Relaxed structures: FeCo3

Superlattices of FeCo3 and MnCo3 were built with (001) interfaces. Each has n planes of Fe and then n of Mn, and n was varied. Indices refer to the conventional cell of the ordered crystal (Pmm2). On the hexagonal axes of the simpler crystal in which Fe and Co aren't told apart, (001) is of the type {10-10}. Each stands free: its atoms and lattice relaxed, so the two kinds of layer share one in-plane lattice. The two pure crystals are given unstrained, in the same structure.

MnFeCo6 (Pmm2), 2 + 2 superlattice, spin-polarized, relaxed in PBE (doubtful):
{"group": "Pmm2", "cell": {"a": 2.49, "b": 4.028, "c": 17.351}, "sites": [["Co", "1a", 0, 0, 0.1668], ["Co", "1a", 0, 0, 0.4154], ["Co", "1a", 0, 0, 0.6643], ["Co", "1a", 0, 0, 0.9158], ["Co", "1b", 0, 0.5, 0.0856], ["Co", "1b", 0, 0.5, 0.3337], ["Co", "1b", 0, 0.5, 0.5824], ["Co", "1b", 0, 0.5, 0.8338], ["Co", "1c", 0.5, 0, 0.0426], ["Co", "1c", 0.5, 0, 0.292], ["Co", "1c", 0.5, 0, 0.5406], ["Co", "1c", 0.5, 0, 0.7915], ["Fe", "1d", 0.5, 0.5, 0.7085], ["Fe", "1d", 0.5, 0.5, 0.9598], ["Mn", "1d", 0.5, 0.5, 0.2093], ["Mn", "1d", 0.5, 0.5, 0.4579]]}
